Relaxed structures: In2GaAl3As6

One point defect at a time was put into In2GaAl3As6: In-on-Al antisite; Al-on-As antisite (next to 1 Al, 1 Ga and 2 In); H interstitial. The perfect cell has 36 atoms. Its lattice was held, and the atoms relaxed.

In2GaAl3As6 (P31m), relaxed in r2SCAN:
{"group": "P31m", "cell": {"a": 7.105, "c": 6.748}, "sites": [["Al", "3c", 0, 0.3283, 0.4996], ["As", "1a", 0, 0, 0.3684], ["As", "2b", "1/3", "2/3", 0.3944], ["As", "3c", 0, 0.3156, 0.8643], ["Ga", "1a", 0, 0, 0.0009], ["In", "2b", "1/3", "2/3", 0.0031]]}

In2GaAl3As6 (P31m), relaxed in PBEsol:
{"group": "P31m", "cell": {"a": 7.093, "c": 6.729}, "sites": [["Al", "3c", 0, 0.6717, 0.5008], ["As", "1a", 0, 0, 0.6316], ["As", "2b", "1/3", "2/3", 0.6058], ["As", "3c", 0, 0.6841, 0.1353], ["Ga", "1a", 0, 0, 0.9987], ["In", "2b", "1/3", "2/3", 0.9969]]}

A neutral In-on-Al antisite in In2GaAl3As6 (P31m), 36-atom cell, relaxed in r2SCAN:
36
Lattice="7.1048 0 6.7479 -3.5524 6.153 6.7479 -3.5524 -6.153 6.7479" pbc="T T T"
As -0.063 -0.109 4.318
Ga -0.011 -0.02 6.775
In 3.568 2.048 6.759
In -0.01 4.114 6.759
As -2.429 -4.207 7.523
As 1.124 -1.953 7.675
As -2.254 -0.003 7.675
As 4.873 -0.006 7.673
As 1.12 1.939 7.656
As -2.442 4.217 7.673
In -2.388 -4.136 10.128
Al 1.185 -2.011 10.128
Al -2.335 0.021 10.128
Al 4.759 -0.011 10.127
Al 1.166 2.02 10.121
Al -2.389 4.116 10.127
As 3.552 -2.047 10.817
As -3.549 2.053 10.817
As 3.554 2.051 10.833
As -0.001 4.104 10.833
As 0.126 -4.102 10.886
As -3.616 -1.942 10.886
As 0 0 11.008
In 3.539 -2.03 13.445
In -3.528 2.05 13.445
Ga 0 0 13.488
In 3.556 2.053 13.475
In 0 4.106 13.475
As 1.125 -1.936 14.416
As -2.239 0.006 14.416
As 1.122 1.943 14.406
Al 1.149 -2.009 16.87
Al -2.315 -0.01 16.87
Al 1.166 2.019 16.867
As -0.003 -0.006 17.739
Ga -0.009 -0.016 20.205

A neutral In-on-Al antisite in In2GaAl3As6 (P31m), 36-atom cell, relaxed in PBEsol:
36
Lattice="7.0931 0 6.729 -3.5465 6.1428 6.729 -3.5465 -6.1428 6.729" pbc="T T T"
As -0.061 -0.106 4.305
In 3.561 2.045 6.742
In -0.01 4.106 6.742
Ga -0.01 -0.018 6.755
As -2.424 -4.198 7.5
As 1.123 -1.952 7.65
As -2.252 -0.003 7.65
As 4.864 -0.006 7.649
As 1.119 1.938 7.633
As -2.437 4.209 7.649
In -2.384 -4.13 10.099
Al 1.181 -2.008 10.102
Al -2.33 0.019 10.102
Al 4.751 -0.009 10.101
Al 1.165 2.017 10.096
Al -2.384 4.11 10.101
As 3.546 -2.044 10.786
As -3.543 2.049 10.786
As 3.548 2.048 10.805
As -0.001 4.096 10.805
As 0.121 -4.096 10.857
As -3.607 -1.943 10.857
As 0 0 10.977
In 3.533 -2.027 13.406
Ga 0 0 13.448
In -3.522 2.047 13.406
In 3.55 2.05 13.439
In 0.001 4.1 13.439
As 1.124 -1.934 14.373
As -2.237 0.007 14.373
As 1.121 1.941 14.363
Al 1.148 -2.008 16.825
Al -2.313 -0.01 16.825
Al 1.164 2.016 16.823
As -0.003 -0.006 17.689
Ga -0.009 -0.015 20.146

A neutral Al-on-As antisite (next to 1 Al, 1 Ga and 2 In) in In2GaAl3As6 (P31m), 36-atom cell, spin-polarized, relaxed in r2SCAN:
36
Lattice="7.1048 0 6.7479 -3.5524 6.153 6.7479 -3.5524 -6.153 6.7479" pbc="T T T"
As -0.009 -0.015 4.36
In -0.086 -4.072 6.632
In -3.483 -2.11 6.632
In 3.537 -2.034 6.72
In -3.529 2.046 6.72
Ga -0.011 -0.019 6.811
In 3.578 2.055 6.784
In -0.009 4.127 6.784
As 1.104 -1.979 7.684
As -2.266 -0.034 7.684
As 4.915 0.001 7.664
As 1.125 1.948 7.682
As -2.457 4.257 7.664
Al -2.488 -4.309 7.809
Al 1.155 -2.035 10.141
Al -2.34 -0.018 10.141
Al 4.811 0.008 10.129
Al 1.17 2.026 10.135
Al -2.398 4.17 10.129
Al -2.387 -4.134 10.276
As 3.556 -2.035 10.762
As 3.565 2.049 10.83
As -3.54 2.062 10.762
As -0.008 4.112 10.83
As 0.021 -4.099 10.914
As -3.56 -2.031 10.914
As 0 0.001 11.004
Ga 0.002 0.004 13.473
As 1.186 -1.931 14.396
As -2.266 0.061 14.396
As 1.129 1.955 14.369
Al 1.169 2.025 16.823
Al 1.201 -2.04 16.851
Al -2.367 0.02 16.851
As -0.015 -0.026 17.634
Ga -0.004 -0.007 20.061

A neutral Al-on-As antisite (next to 1 Al, 1 Ga and 2 In) in In2GaAl3As6 (P31m), 36-atom cell, spin-polarized, relaxed in PBEsol:
36
Lattice="7.0931 0 6.729 -3.5465 6.1428 6.729 -3.5465 -6.1428 6.729" pbc="T T T"
As -0.008 -0.014 4.362
In -0.112 -4.064 6.604
In -3.464 -2.129 6.604
In 3.528 -2.023 6.703
In -3.516 2.044 6.703
Ga -0.014 -0.025 6.807
In 3.577 2.052 6.778
In -0.011 4.123 6.778
As 4.921 0.002 7.637
As -2.459 4.262 7.637
As 1.098 -1.991 7.66
As -2.273 -0.044 7.66
As 1.124 1.946 7.66
Al -2.492 -4.317 7.812
Al 1.151 -2.033 10.116
Al -2.336 -0.02 10.116
Al 4.81 0.011 10.102
Al 1.169 2.024 10.112
Al -2.395 4.172 10.102
Al -2.382 -4.126 10.276
As 3.553 -2.03 10.724
As -3.534 2.062 10.724
As 3.561 2.045 10.801
As -0.009 4.107 10.801
As 0.022 -4.091 10.894
As -3.554 -2.027 10.894
As 0.001 0.001 10.973
Ga 0.001 0.001 13.434
As 1.199 -1.928 14.347
As -2.269 0.075 14.347
As 1.129 1.956 14.315
Al 1.205 -2.043 16.799
Al -2.372 0.022 16.799
Al 1.169 2.025 16.766
As -0.016 -0.027 17.56
Ga 0.001 0.002 19.976

A neutral H interstitial in In2GaAl3As6 (P31m), 36-atom cell, relaxed in r2SCAN:
37
Lattice="7.1048 0 6.7479 -3.5524 6.153 6.7479 -3.5524 -6.153 6.7479" pbc="T T T"
As 0.018 -0.008 4.29
In -0.019 -4.104 6.741
Ga -0.019 -0.01 6.749
H 4.433 1.087 7.372
As -2.457 -4.217 7.669
As 1.098 -1.936 7.674
As -2.259 -0.01 7.669
As 1.063 1.928 7.71
As -2.395 4.178 7.669
As 5.036 -0.306 7.806
Al -2.424 -4.126 10.114
Al 1.148 -1.99 10.122
Al -2.346 0 10.126
Al -2.401 4.121 10.124
Al 4.788 -0.064 10.231
Al 1.168 2.015 10.157
As -0.033 -4.079 10.758
As -3.564 -2.047 10.842
As -3.567 2.048 10.846
As 3.562 2.026 10.816
As -0.011 4.102 10.827
As 3.517 -2.083 10.862
As -0.022 0.008 11.029
In -0.252 -3.709 13.313
In -0.064 4.076 13.443
In 3.534 -2.063 13.487
In -3.529 -2.042 13.482
Ga -7.02 -0.04 13.478
Ga -0.005 0.06 13.511
In 3.558 2.046 13.462
As 1.125 -1.857 14.447
As -2.243 0.013 14.435
As 1.134 1.988 14.416
Al 1.152 -2.023 16.897
Al -2.337 -0.004 16.891
Al 1.162 2.023 16.872
As -0.009 -0.002 17.763

A neutral H interstitial in In2GaAl3As6 (P31m), 36-atom cell, relaxed in PBEsol:
37
Lattice="7.0931 0 6.729 -3.5465 6.1428 6.729 -3.5465 -6.1428 6.729" pbc="T T T"
As 0.024 -0.012 4.277
In -0.017 -4.098 6.72
Ga -0.025 -0.012 6.726
H 4.429 1.117 7.402
As -2.447 -4.206 7.647
As -2.264 -0.008 7.643
As -2.4 4.172 7.638
As 1.09 -1.934 7.655
As 1.051 1.926 7.689
As 5.032 -0.303 7.779
Al -2.417 -4.122 10.093
Al 1.148 -1.99 10.103
Al -2.34 -0.004 10.1
Al 1.166 2.007 10.138
Al -2.401 4.11 10.092
Al 4.783 -0.069 10.21
As -0.025 -4.082 10.728
As 3.515 -2.087 10.831
As -3.555 -2.047 10.815
As -3.558 2.039 10.816
As 3.558 2.016 10.781
As -0.015 4.09 10.788
As -0.022 0.003 11.003
In -0.267 -3.696 13.274
In 3.528 -2.062 13.446
In -3.527 -2.036 13.447
Ga -7.005 -0.03 13.428
In 3.55 2.044 13.416
In -0.075 4.083 13.397
Ga -0.003 0.068 13.474
As 1.124 -1.855 14.404
As -2.239 0.011 14.391
As 1.133 2.003 14.364
Al -2.328 -0.014 16.846
Al 1.166 2.017 16.82
Al 1.153 -2.027 16.854
As -0.002 -0.004 17.704
